Relaxed structures: AuAsTe4

One point defect at a time was put into AuAsTe4: Te interstitial; Au interstitial. The perfect cell has 36 atoms. Its lattice was held, and the atoms relaxed.

A neutral Te interstitial in AuAsTe4 (C2/m), 36-atom cell, relaxed in r2SCAN:
37
Lattice="2.3737 6.3528 5.9902 -2.3737 6.3528 -5.9902 -12.7742 0 -0.0345" pbc="T T T"
Te -8.797 8.413 -3.3
Te -8.837 4.183 -3.23
Te -2.565 6.374 -3.21
As -4.46 4.221 -3.059
As -4.488 8.413 -3.091
Te -6.493 6.234 -2.997
As -10.886 6.306 -3.046
Te -12.793 8.413 -2.989
Te -13.041 4.3 -2.846
As -8.442 2.06 -0.882
Te -4.522 4.342 -0.189
Te -8.403 8.413 -0.238
Te -4.497 8.413 -0.175
Te -4.522 12.484 -0.189
Au -5.99 2.06 -0.123
Te -11.117 6.365 -0.106
Au -6.466 6.353 -0.134
Te -11.117 10.461 -0.106
Au -6.466 10.474 -0.134
Te -11.071 2.06 -0.018
Te -2.067 2.06 0.028
Au -0.198 4.21 -0.022
Te -2.064 6.407 0.03
Au -0.182 8.413 -0.004
Te -2.064 10.419 0.03
Au -0.198 12.616 -0.022
Te -8.596 4.562 0.182
Te -8.596 12.264 0.182
Te -0.192 4.1 2.78
Te -6.463 6.291 2.761
Te -8.613 8.413 2.783
As -8.512 4.168 2.944
As -2.087 6.252 2.931
Te -0.071 8.413 2.915
Te -4.119 4.24 2.993
Te -3.884 8.413 2.955
Te -10.667 6.174 3.145

A neutral Te interstitial in AuAsTe4 (C2/m), 36-atom cell, relaxed in PBEsol:
37
Lattice="2.3371 6.2976 5.9238 -2.3371 6.2976 -5.9238 -12.586 0 -0.0306" pbc="T T T"
Te -8.714 8.34 -3.283
Te -8.672 4.188 -3.214
Te -2.493 6.307 -3.135
As -4.365 4.2 -3.014
Te -6.384 6.224 -2.951
As -10.699 6.253 -2.992
As -4.461 8.34 -3.047
Te -12.626 8.34 -2.883
Te -12.845 4.262 -2.819
As -8.371 2.042 -1.03
Te -4.426 4.266 -0.167
Te -8.329 8.34 -0.212
Te -4.462 8.34 -0.193
Te -4.426 12.415 -0.167
Au -5.988 2.042 -0.132
Te -10.901 6.305 -0.095
Au -6.37 6.294 -0.129
Te -10.901 10.376 -0.095
Au -6.37 10.387 -0.129
Te -10.961 2.042 0.015
Te -2.072 2.042 0.02
Au -0.191 4.171 -0.004
Te -2.026 6.308 0.042
Au -0.171 8.34 0.001
Te -2.026 10.372 0.042
Au -0.191 12.509 -0.004
Te -8.451 4.5 0.151
Te -8.451 12.18 0.151
Te -6.335 6.195 2.71
Te -0.156 4.076 2.789
Te -8.527 8.34 2.763
Te -0.106 8.34 2.842
As -8.362 4.13 2.931
As -2.027 6.182 2.91
Te -3.838 8.34 2.896
Te -4.047 4.158 2.973
Te -10.508 6.12 3.105

A neutral Au interstitial in AuAsTe4 (C2/m), 36-atom cell, relaxed in r2SCAN:
37
Lattice="2.3737 6.3528 5.9902 -2.3737 6.3528 -5.9902 -12.7742 0 -0.0345" pbc="T T T"
Te -10.768 6.353 -5.903
Te -7.103 6.353 -5.746
Te -8.727 4.189 -3.051
Te -2.443 6.353 -3.138
Te -8.727 8.516 -3.051
As -4.297 4.258 -3
As -10.776 6.353 -2.959
As -4.297 8.448 -3
Te -12.658 4.324 -2.86
Te -12.658 8.382 -2.86
Te -6.406 6.353 -2.762
Te -10.725 2.045 -0.096
Te -4.445 4.237 -0.123
Te -10.849 6.353 -0.121
Te -4.445 8.468 -0.123
Te -10.725 10.661 -0.096
Au -6.412 2.143 0.039
Au -12.69 4.262 -0.038
Au -6.373 6.353 0.019
Te -2.019 6.353 -0.026
Au -12.69 8.443 -0.038
Au -6.412 10.563 0.039
Te -1.773 2.193 0.07
Te -8.258 4.177 0.082
Te -8.258 8.529 0.082
Te -1.773 10.513 0.07
As -2.507 6.353 2.625
Te 0.159 4.05 2.775
Te -6.459 6.353 2.829
Te 0.159 8.656 2.775
As -8.309 4.255 3.017
Te -10.3 6.353 3.049
As -8.309 8.451 3.017
Te -4.057 4.224 3.111
Te -4.057 8.481 3.111
Au -0.597 6.353 4.221
Au -10.331 6.353 5.91

A neutral Au interstitial in AuAsTe4 (C2/m), 36-atom cell, relaxed in PBEsol:
37
Lattice="2.3371 6.2976 5.9238 -2.3371 6.2976 -5.9238 -12.586 0 -0.0306" pbc="T T T"
Te -10.617 6.298 -5.888
Te -7.012 6.298 -5.75
Te -8.624 4.16 -3.072
Te -2.365 6.298 -3.128
Te -8.624 8.436 -3.072
As -10.608 6.298 -3.005
Te -12.532 4.249 -2.904
As -4.292 4.206 -2.932
Te -12.532 8.347 -2.904
As -4.292 8.39 -2.932
Te -6.296 6.298 -2.759
Te -10.639 6.298 -0.171
Te -10.624 2.082 -0.143
Te -4.393 4.226 -0.057
Au -12.504 4.255 -0.111
Au -12.504 8.34 -0.111
Te -4.393 8.369 -0.057
Te -10.624 10.514 -0.143
Au -6.347 2.142 0.021
Te -8.177 4.19 0.047
Au -6.303 6.298 0.029
Te -1.957 6.298 -0.001
Te -8.177 8.406 0.047
Au -6.347 10.454 0.021
Te -1.844 2.3 0.153
Te -1.844 10.296 0.153
Te 0.045 4.096 2.707
Te 0.045 8.499 2.707
Te -6.32 6.298 2.819
As -2.129 6.298 2.767
As -8.229 4.18 2.953
Te -10.163 6.298 2.968
As -8.229 8.415 2.953
Te -3.955 4.216 3.121
Te -3.955 8.379 3.121
Au -0.096 6.298 4.615
Au -10.155 6.298 5.881
